Relaxed structures: Zr3Se5Te

Biaxial strain was applied to Zr3Se5Te in the (0001) plane. Positive strain is tensile. The atoms and the rest of the lattice relaxed, so that the only stress is the imposed one.

Zr3Se5Te (R3), -1.5% biaxial strain in the (0001) plane, relaxed in r2SCAN+D3(BJ) (VASP):
{"group": "R3", "cell": {"a": 6.517, "c": 19.1}, "sites": [["Se", "3a", 0, 0, 0.0814], ["Se", "3a", 0, 0, 0.4147], ["Se", "9b", 0.0045, 0.6674, 0.2493], ["Te", "3a", 0, 0, 0.7624], ["Zr", "9b", 0.0001, 0.3381, 0.6645]]}

Zr3Se5Te (R3), -1.5% biaxial strain in the (0001) plane, relaxed in rev-vdW-DF2 (VASP):
{"group": "R3", "cell": {"a": 6.473, "c": 18.996}, "sites": [["Se", "3a", 0, 0, 0.0837], ["Se", "3a", 0, 0, 0.4171], ["Se", "9b", 0.0042, 0.6674, 0.2472], ["Te", "3a", 0, 0, 0.7641], ["Zr", "9b", 0.0002, 0.3383, 0.6645]]}

Zr3Se5Te (R3), -3% biaxial strain in the (0001) plane, relaxed in r2SCAN+D3(BJ) (VASP):
{"group": "R3", "cell": {"a": 6.417, "c": 19.218}, "sites": [["Se", "3a", 0, 0, 0.5845], ["Se", "3a", 0, 0, 0.9178], ["Se", "9b", 0.0008, 0.6707, 0.4182], ["Te", "3a", 0, 0, 0.2369], ["Zr", "9b", 0.0044, 0.3335, 0.6688]]}

Zr3Se5Te (R3), -3% biaxial strain in the (0001) plane, relaxed in rev-vdW-DF2 (VASP):
{"group": "R3", "cell": {"a": 6.375, "c": 19.133}, "sites": [["Se", "3a", 0, 0, 0.0845], ["Se", "3a", 0, 0, 0.4179], ["Se", "9b", 0.0037, 0.6675, 0.2464], ["Te", "3a", 0, 0, 0.7648], ["Zr", "9b", 0.0002, 0.3379, 0.6645]]}

Zr3Se5Te (R3), -4.5% biaxial strain in the (0001) plane, relaxed in r2SCAN+D3(BJ) (VASP):
{"group": "R3", "cell": {"a": 6.318, "c": 19.34}, "sites": [["Se", "3a", 0, 0, 0.5836], ["Se", "3a", 0, 0, 0.9169], ["Se", "9b", 0.0008, 0.6702, 0.419], ["Te", "3a", 0, 0, 0.2361], ["Zr", "9b", 0.004, 0.3335, 0.6687]]}

Zr3Se5Te (R3), -4.5% biaxial strain in the (0001) plane, relaxed in rev-vdW-DF2 (VASP):
{"group": "R3", "cell": {"a": 6.276, "c": 19.248}, "sites": [["Se", "3a", 0, 0, 0.0854], ["Se", "3a", 0, 0, 0.4187], ["Se", "9b", 0.0032, 0.6675, 0.2455], ["Te", "3a", 0, 0, 0.7657], ["Zr", "9b", 0.0003, 0.3375, 0.6645]]}

Zr3Se5Te (R3), -4.5% biaxial strain in the (0001) plane, other dimensions held, relaxed in r2SCAN+D3(BJ) (VASP):
{"group": "R3", "cell": {"a": 6.318, "c": 18.974}, "sites": [["Se", "3a", 0, 0, 0.5821], ["Se", "3a", 0, 0, 0.9154], ["Se", "9b", 0.001, 0.6705, 0.4204], ["Te", "3a", 0, 0, 0.2349], ["Zr", "9b", 0.0042, 0.3336, 0.6688]]}

Zr3Se5Te (R3), -4.5% biaxial strain in the (0001) plane, other dimensions held, relaxed in rev-vdW-DF2 (VASP):
{"group": "R3", "cell": {"a": 6.276, "c": 18.867}, "sites": [["Se", "3a", 0, 0, 0.0871], ["Se", "3a", 0, 0, 0.4204], ["Se", "9b", 0.0036, 0.6677, 0.244], ["Te", "3a", 0, 0, 0.7669], ["Zr", "9b", 0.0003, 0.3379, 0.6646]]}
